Triclinic C3Se8 from first principles

C3Se8 was built from C3S8 (P-1) by replacing S by Se.

HSE06+D3: hybrid DFT (VASP), gave the structure
r2SCAN+D3(BJ): meta-GGA DFT (our DFT code), relaxed for itself
PET-OMat-S+D3(BJ): machine-learned potential, relaxed for itself

Computing times, on virtual CPUs of a shared AMD EPYC server
Method | k-points | One run
HSE06+D3 (VASP) | 4×2×2 | not given
r2SCAN+D3(BJ) (our DFT code) | 5×2×2 | 75 s on 2 CPUs
r2SCAN+rVV10 (our DFT code) | 5×2×2 | 32 s on 6 CPUs
HSEsol (our DFT code) | 4×2×2 | 59 s on 8 CPUs
PET-OMat-S+D3(BJ) | n/a | under 1 s on 1 CPU
One run is the wall time to compute the 22-atom cell from scratch, at fixed geometry with those k-points, plus any analysis of its bands, orbitals and charges, which differs between methods. Semilocal runs correct the energies, forces and stresses of HSE06+D3 (VASP) and HSEsol (our DFT code) for a coarse k-mesh, and a single run's time leaves them out.

The formation energy's elemental references include diamond-cubic C. HSE06+D3 (VASP): In tests on layered crystals, this functional mostly had a layer's own lattice within 1%, but put the layers 2 to 3% too far apart. The HSE06+D3 k-mesh is coarse, which can put its gap about 0.05 eV off.

data_C3Se8
_symmetry_space_group_name_H-M 'P-1'
_symmetry_Int_Tables_number 2
_cell_length_a 4.706
_cell_length_b 9.617
_cell_length_c 12.715
_cell_angle_alpha 101.39
_cell_angle_beta 97.4
_cell_angle_gamma 92.09
loop_
_atom_site_label
_atom_site_fract_x
_atom_site_fract_y
_atom_site_fract_z
C1 0.2916 0.143 0.2119
C2 0.3248 0.2074 0.3174
C3 0.3534 0.0299 0.6863
Se1 0.1398 0.37 0.3813
Se2 0.4034 0.5606 0.3414
Se3 0.1499 0.5805 0.1747
Se4 0.3202 0.3877 0.0626
Se5 0.0532 0.196 0.095
Se6 0.52 0.0249 0.8259
Se7 0.5618 0.1242 0.4154
Se8 0.1339 0.1679 0.6519

Method | Band gap (eV) | Formation energy (eV/atom) | Volume per atom (Å³) | Bulk modulus (GPa)
HSE06+D3 | 1.95 | n/a | 25.38 | n/a
r2SCAN+D3(BJ) | 1.23 | 0.363 | 23.75 | n/a
PET-OMat-S+D3(BJ) | n/a | 0.405 | 22.51 | 17

In HSE06+D3 the gap is indirect; the valence edge is mainly Se p; the conduction edge is mainly Se p and C p. Local-orbital LDA in the program CP2K disagrees on the band gap, giving 0.71 eV.

At 0 K, rVV10 in our DFT code finds no imaginary vibration at the zone centre. In r2SCAN+D3(BJ) it is unstable against its elements.